Relaxed structures: FePd

In FePd, every Fe atom was replaced by Mn, Co, Ni or Pt. Each began in the structure of FePd, and the atoms and the lattice relaxed within its symmetry.

PtPd (R-3m), held on the lattice of FePd, relaxed in PBE:
{"group": "R-3m", "cell": {"a": 2.716, "c": 13.07}, "sites": [["Pd", "3b", 0, 0, 0.5], ["Pt", "3a", 0, 0, 0]]}
